Relaxed structures: ZnAl2O4

In ZnAl2O4, one Zn atom in 8 was replaced by P, Sn or Te. All runs used one cell of 56 atoms, in which the atoms and the lattice relaxed.

P substituting for Zn in ZnAl2O4 (Fd-3m), 1 in 8, spin-polarized, relaxed in HSE06 (our DFT code):
56
Lattice="-8.0874 -0.0307 -0.0605 0.0307 8.1768 0.0307 -0.0605 -0.0307 -8.0874" pbc="T T T"
O -4.936 4.976 -7.268
O -3.184 3.186 -7.243
O -7.168 7.258 -7.181
O -0.922 0.934 -7.146
Al -7.113 1.012 -7.126
Al -5.106 3.043 -7.128
O -5.204 1.138 -7.014
O -7.008 2.953 -7.02
Al -3.064 5.078 -7.034
O -2.937 6.983 -6.977
Al -1.006 7.177 -7.041
O -1.166 5.21 -6.943
Zn -2.07 2.053 -6.077
Zn -6.077 6.095 -6.09
O -7.001 1.138 -5.217
O -5.212 2.943 -5.225
O -2.963 5.196 -5.177
O -1.151 7.001 -5.156
Al -5.094 1.005 -5.107
Al -7.115 3.043 -5.119
Al -1.066 5.095 -5.079
O -3.195 0.894 -5.007
Al -3.064 7.142 -5.047
O -4.979 7.264 -4.991
O -0.928 3.185 -4.943
O -7.255 4.976 -4.949
Zn -4.051 4.018 -4.064
Zn -8.084 8.101 -4.098
O -4.994 0.894 -3.208
O -7.23 3.186 -3.196
O -3.207 7.284 -3.22
Al -3.057 0.931 -3.07
Al -1.037 2.949 -3.067
O -1.078 4.892 -3.135
Al -7.021 5.078 -3.077
Al -5.034 7.142 -3.076
O -2.944 2.853 -2.956
O -5.165 5.196 -2.976
O -1.131 1.098 -2.941
O -6.964 6.983 -2.95
Zn -6.064 2.053 -2.083
P -1.738 5.664 -1.751
O -1.142 2.889 -1.155
O -6.93 5.21 -1.179
O -5.144 7.001 -1.164
O -2.929 1.098 -1.143
O -3.122 4.892 -1.091
Al -5.067 5.095 -1.079
Al -0.987 1.023 -0.999
Al -3.055 2.949 -1.05
Al -7.028 7.177 -1.019
O -7.133 0.934 -0.935
O -4.93 3.185 -0.941
O -0.752 7.429 -0.765
Zn -0.042 4.114 -0.055
Zn -4.025 8.132 -0.01

P substituting for Zn in ZnAl2O4 (Fd-3m), 1 in 8, spin-polarized, relaxed in r2SCAN (our DFT code):
56
Lattice="-8.0874 -0.0302 -0.0535 0.0302 8.1733 0.0302 -0.0535 -0.0302 -8.0874" pbc="T T T"
O -4.937 4.973 -7.257
O -3.178 3.179 -7.236
O -7.164 7.254 -7.177
O -0.919 0.932 -7.148
Al -7.109 1.012 -7.122
Al -5.102 3.043 -7.123
O -5.199 1.135 -7.011
O -7.006 2.952 -7.019
Al -3.061 5.075 -7.037
O -2.933 6.983 -6.976
Al -1.002 7.174 -7.038
O -1.159 5.209 -6.943
Zn -2.066 2.05 -6.075
Zn -6.073 6.092 -6.085
O -6.998 1.135 -5.212
O -5.206 2.941 -5.219
O -2.959 5.194 -5.174
O -1.145 7.001 -5.154
Al -5.09 1.005 -5.102
Al -7.11 3.043 -5.115
Al -1.058 5.092 -5.08
O -3.189 0.895 -5.003
O -7.245 4.973 -4.95
Al -3.059 7.137 -5.045
O -4.975 7.259 -4.988
O -0.925 3.18 -4.946
Zn -4.049 4.019 -4.062
Zn -8.079 8.102 -4.094
O -4.99 0.895 -3.202
O -7.223 3.179 -3.191
O -3.201 7.28 -3.214
Al -3.054 0.933 -3.067
Al -1.031 2.95 -3.069
O -1.049 4.897 -3.145
Al -7.024 5.075 -3.074
Al -5.032 7.137 -3.071
O -2.94 2.861 -2.953
O -5.162 5.194 -2.972
O -1.128 1.096 -2.942
O -6.963 6.983 -2.946
Zn -6.062 2.05 -2.078
P -1.73 5.672 -1.743
O -1.141 2.889 -1.154
O -6.93 5.209 -1.172
O -5.141 7.001 -1.157
O -2.929 1.096 -1.141
O -3.132 4.897 -1.062
Al -5.067 5.092 -1.071
Al -0.988 1.026 -1.001
Al -3.056 2.95 -1.044
Al -7.025 7.174 -1.015
O -7.135 0.932 -0.932
O -4.933 3.18 -0.937
O -0.758 7.422 -0.771
Zn -0.045 4.116 -0.058
Zn -4.027 8.132 -0.005

Sn substituting for Zn in ZnAl2O4 (Fd-3m), 1 in 8, relaxed in HSE06 (our DFT code):
{"group": "P-43m", "cell": {"a": 8.15}, "sites": [["Al", "4e", 0.1238, 0.1238, 0.8762], ["Al", "12i", 0.1198, 0.3714, 0.6286], ["O", "4e", 0.1104, 0.1104, 0.1104], ["O", "4e", 0.3472, 0.3472, 0.6528], ["O", "12i", 0.1114, 0.3899, 0.3899], ["O", "12i", 0.1356, 0.1356, 0.6418], ["Sn", "1b", 0.5, 0.5, 0.5], ["Zn", "3d", 0, 0, 0.5], ["Zn", "4e", 0.2493, 0.2493, 0.2493]]}

Sn substituting for Zn in ZnAl2O4 (Fd-3m), 1 in 8, relaxed in PBEsol (our DFT code):
{"group": "P-43m", "cell": {"a": 8.161}, "sites": [["Al", "4e", 0.1238, 0.1238, 0.8762], ["Al", "12i", 0.1196, 0.3715, 0.6285], ["O", "4e", 0.1108, 0.1108, 0.1108], ["O", "4e", 0.3475, 0.3475, 0.6525], ["O", "12i", 0.112, 0.3896, 0.3896], ["O", "12i", 0.1353, 0.1353, 0.6413], ["Sn", "1b", 0.5, 0.5, 0.5], ["Zn", "3d", 0, 0, 0.5], ["Zn", "4e", 0.2494, 0.2494, 0.2494]]}

Sn substituting for Zn in ZnAl2O4 (Fd-3m), 1 in 8, relaxed in r2SCAN (our DFT code):
{"group": "P-43m", "cell": {"a": 8.149}, "sites": [["Al", "4e", 0.1237, 0.1237, 0.8763], ["Al", "12i", 0.1197, 0.3714, 0.6286], ["O", "4e", 0.1105, 0.1105, 0.1105], ["O", "4e", 0.3473, 0.3473, 0.6527], ["O", "12i", 0.1116, 0.3898, 0.3898], ["O", "12i", 0.1354, 0.1354, 0.6416], ["Sn", "1b", 0.5, 0.5, 0.5], ["Zn", "3d", 0, 0, 0.5], ["Zn", "4e", 0.2493, 0.2493, 0.2493]]}

Sn substituting for Zn in ZnAl2O4 (Fd-3m), 1 in 8, relaxed in PBEsol+D3 (SIESTA):
{"group": "P-43m", "cell": {"a": 8.165}, "sites": [["Al", "4e", 0.1237, 0.1237, 0.8763], ["Al", "12i", 0.1194, 0.3714, 0.6286], ["O", "4e", 0.1108, 0.1108, 0.1108], ["O", "4e", 0.3469, 0.3469, 0.6531], ["O", "12i", 0.1124, 0.3897, 0.3897], ["O", "12i", 0.1349, 0.1349, 0.6414], ["Sn", "1b", 0.5, 0.5, 0.5], ["Zn", "3d", 0, 0, 0.5], ["Zn", "4e", 0.2489, 0.2489, 0.2489]]}

Te substituting for Zn in ZnAl2O4 (Fd-3m), 1 in 8, relaxed in HSE06 (our DFT code):
{"group": "R3m", "cell": {"a": 11.546, "c": 14.137}, "sites": [["Al", "3a", 0, 0, 0.1274], ["Al", "9b", 0.0038, 0.5019, 0.126], ["Al", "9b", 0.0821, 0.1642, 0.2933], ["Al", "9b", 0.1631, 0.0816, 0.9609], ["Al", "18c", 0.0754, 0.4083, 0.2887], ["O", "3a", 0, 0, 0.3638], ["O", "3a", 0, 0, 0.9052], ["O", "9b", 0.0009, 0.5005, 0.3599], ["O", "9b", 0.0031, 0.5016, 0.8889], ["O", "9b", 0.0746, 0.1492, 0.0427], ["O", "9b", 0.0957, 0.1914, 0.5458], ["O", "9b", 0.1471, 0.0736, 0.2154], ["O", "9b", 0.2041, 0.1021, 0.7012], ["O", "18c", 0.017, 0.2567, 0.37], ["O", "18c", 0.0939, 0.4095, 0.5461], ["Te", "3a", 0, 0, 0.712], ["Zn", "3a", 0, 0, 0.5072], ["Zn", "9b", 0.1668, 0.3336, 0.0841], ["Zn", "9b", 0.1675, 0.335, 0.8327]]}

Te substituting for Zn in ZnAl2O4 (Fd-3m), 1 in 8, relaxed in PBEsol (our DFT code):
{"group": "R3m", "cell": {"a": 11.566, "c": 14.149}, "sites": [["Al", "3a", 0, 0, 0.1273], ["Al", "9b", 0.0041, 0.5021, 0.1261], ["Al", "9b", 0.0821, 0.1642, 0.2934], ["Al", "9b", 0.1632, 0.0816, 0.9608], ["Al", "18c", 0.0753, 0.4081, 0.2887], ["O", "3a", 0, 0, 0.3644], ["O", "3a", 0, 0, 0.9042], ["O", "9b", 0.0008, 0.5004, 0.3603], ["O", "9b", 0.0033, 0.5017, 0.8885], ["O", "9b", 0.0748, 0.1496, 0.0426], ["O", "9b", 0.0955, 0.191, 0.546], ["O", "9b", 0.1476, 0.0738, 0.2152], ["O", "9b", 0.2049, 0.1024, 0.7012], ["O", "18c", 0.0164, 0.2563, 0.3702], ["O", "18c", 0.0938, 0.4099, 0.5459], ["Te", "3a", 0, 0, 0.7123], ["Zn", "3a", 0, 0, 0.5077], ["Zn", "9b", 0.1667, 0.3334, 0.084], ["Zn", "9b", 0.1676, 0.3352, 0.8328]]}

Te substituting for Zn in ZnAl2O4 (Fd-3m), 1 in 8, relaxed in r2SCAN (our DFT code):
{"group": "R3m", "cell": {"a": 11.549, "c": 14.137}, "sites": [["Al", "3a", 0, 0, 0.1275], ["Al", "9b", 0.0039, 0.5019, 0.126], ["Al", "9b", 0.0821, 0.1642, 0.2934], ["Al", "9b", 0.1632, 0.0816, 0.961], ["Al", "18c", 0.0752, 0.4081, 0.2886], ["O", "3a", 0, 0, 0.3641], ["O", "3a", 0, 0, 0.9054], ["O", "9b", 0.0009, 0.5004, 0.36], ["O", "9b", 0.0033, 0.5017, 0.8887], ["O", "9b", 0.0747, 0.1494, 0.0429], ["O", "9b", 0.0957, 0.1915, 0.5457], ["O", "9b", 0.1472, 0.0736, 0.2154], ["O", "9b", 0.2047, 0.1024, 0.701], ["O", "18c", 0.0167, 0.2564, 0.37], ["O", "18c", 0.0939, 0.4098, 0.546], ["Te", "3a", 0, 0, 0.7124], ["Zn", "3a", 0, 0, 0.5074], ["Zn", "9b", 0.1668, 0.3336, 0.0841], ["Zn", "9b", 0.1676, 0.3353, 0.8327]]}
